Relaxed structures: In4PAs2Sb

Biaxial strain was applied to In4PAs2Sb in the (001) plane. Positive strain is tensile. Indices refer to the conventional cell of the ordered crystal (Cm). The atoms and the rest of the lattice relaxed, so that the only stress is the imposed one.

In4PAs2Sb (Cm), relaxed in revPBE+D3(BJ) (CP2K):
{"group": "Cm", "cell": {"a": 14.41, "b": 4.339, "c": 7.524, "beta": 100.04}, "sites": [["As", "2a", 0.0639, 0.5, 0.1953], ["As", "2a", 0.3135, 0, 0.4386], ["In", "2a", 0.0115, 0, 0.9978], ["In", "2a", 0.2389, 0, 0.7312], ["In", "2a", 0.2494, 0.5, 0.2609], ["In", "2a", 0.4997, 0, 0.5091], ["P", "2a", 0.0593, 0, 0.6824], ["Sb", "2a", 0.3138, 0.5, 0.9347]]}

In4PAs2Sb (Cm), -0.75% biaxial strain in the (001) plane, relaxed in PBEsol (GPAW):
{"group": "Cm", "cell": {"a": 14.273, "b": 4.299, "c": 7.554, "beta": 99.63}, "sites": [["As", "2a", 0.0636, 0.5, 0.1938], ["As", "2a", 0.3132, 0, 0.4398], ["In", "2a", 0.0001, 0.5, 0.5074], ["In", "2a", 0.0111, 0, 0.9962], ["In", "2a", 0.2398, 0, 0.7328], ["In", "2a", 0.2495, 0.5, 0.2615], ["P", "2a", 0.0595, 0, 0.6822], ["Sb", "2a", 0.3132, 0.5, 0.9362]]}

In4PAs2Sb (Cm), -0.75% biaxial strain in the (001) plane, relaxed in revPBE+D3(BJ) (CP2K):
{"group": "Cm", "cell": {"a": 14.302, "b": 4.307, "c": 7.568, "beta": 99.58}, "sites": [["As", "2a", 0.0635, 0.5, 0.1955], ["As", "2a", 0.3134, 0, 0.4387], ["In", "2a", 0.0001, 0.5, 0.5089], ["In", "2a", 0.0117, 0, 0.9976], ["In", "2a", 0.2391, 0, 0.7308], ["In", "2a", 0.2496, 0.5, 0.2606], ["P", "2a", 0.059, 0, 0.6828], ["Sb", "2a", 0.3135, 0.5, 0.935]]}

In4PAs2Sb (Cm), -1.5% biaxial strain in the (001) plane, relaxed in PBEsol (GPAW):
{"group": "Cm", "cell": {"a": 14.166, "b": 4.267, "c": 7.597, "beta": 99.21}, "sites": [["As", "2a", 0.0632, 0.5, 0.1942], ["As", "2a", 0.3131, 0, 0.4397], ["In", "2a", 0.0004, 0.5, 0.5076], ["In", "2a", 0.0114, 0, 0.9961], ["In", "2a", 0.2401, 0, 0.7322], ["In", "2a", 0.2496, 0.5, 0.2609], ["P", "2a", 0.0593, 0, 0.6829], ["Sb", "2a", 0.3129, 0.5, 0.9364]]}

In4PAs2Sb (Cm), -1.5% biaxial strain in the (001) plane, relaxed in revPBE+D3(BJ) (CP2K):
{"group": "Cm", "cell": {"a": 14.194, "b": 4.274, "c": 7.614, "beta": 99.12}, "sites": [["As", "2a", 0.0631, 0.5, 0.1961], ["As", "2a", 0.3133, 0, 0.4383], ["In", "2a", 0.0004, 0.5, 0.5093], ["In", "2a", 0.012, 0, 0.9978], ["In", "2a", 0.2395, 0, 0.73], ["In", "2a", 0.2498, 0.5, 0.2598], ["P", "2a", 0.0588, 0, 0.6838], ["Sb", "2a", 0.3132, 0.5, 0.9349]]}

In4PAs2Sb (Cm), -2.25% biaxial strain in the (001) plane, relaxed in PBEsol (GPAW):
{"group": "Cm", "cell": {"a": 14.058, "b": 4.234, "c": 7.643, "beta": 98.81}, "sites": [["As", "2a", 0.0628, 0.5, 0.1947], ["As", "2a", 0.313, 0, 0.4395], ["In", "2a", 0.0008, 0.5, 0.5077], ["In", "2a", 0.0117, 0, 0.9961], ["In", "2a", 0.2404, 0, 0.7315], ["In", "2a", 0.2498, 0.5, 0.2602], ["P", "2a", 0.059, 0, 0.6837], ["Sb", "2a", 0.3126, 0.5, 0.9365]]}

In4PAs2Sb (Cm), -2.25% biaxial strain in the (001) plane, relaxed in revPBE+D3(BJ) (CP2K):
{"group": "Cm", "cell": {"a": 14.087, "b": 4.241, "c": 7.66, "beta": 98.69}, "sites": [["As", "2a", 0.0627, 0.5, 0.1965], ["As", "2a", 0.3132, 0, 0.4382], ["In", "2a", 0.0007, 0.5, 0.5094], ["In", "2a", 0.0123, 0, 0.9977], ["In", "2a", 0.2398, 0, 0.7294], ["In", "2a", 0.2499, 0.5, 0.2592], ["P", "2a", 0.0585, 0, 0.6845], ["Sb", "2a", 0.3129, 0.5, 0.9351]]}

In4PAs2Sb (Cm), -2.25% biaxial strain in the (001) plane, other dimensions held, relaxed in PBEsol (GPAW):
{"group": "Cm", "cell": {"a": 14.058, "b": 4.234, "c": 7.505, "beta": 99.83}, "sites": [["As", "2a", 0.0629, 0.5, 0.1946], ["As", "2a", 0.3131, 0, 0.44], ["In", "2a", 0.0003, 0.5, 0.5073], ["In", "2a", 0.0118, 0, 0.9958], ["In", "2a", 0.2399, 0, 0.7319], ["In", "2a", 0.2495, 0.5, 0.2607], ["P", "2a", 0.059, 0, 0.6826], ["Sb", "2a", 0.3133, 0.5, 0.9371]]}

In4PAs2Sb (Cm), -2.25% biaxial strain in the (001) plane, other dimensions held, relaxed in revPBE+D3(BJ) (CP2K):
{"group": "Cm", "cell": {"a": 14.086, "b": 4.241, "c": 7.519, "beta": 99.82}, "sites": [["As", "2a", 0.0629, 0.5, 0.1965], ["As", "2a", 0.3133, 0, 0.4388], ["In", "2a", 0.0003, 0.5, 0.5089], ["In", "2a", 0.0125, 0, 0.9973], ["In", "2a", 0.2393, 0, 0.7297], ["In", "2a", 0.2496, 0.5, 0.2597], ["P", "2a", 0.0585, 0, 0.6834], ["Sb", "2a", 0.3136, 0.5, 0.9357]]}
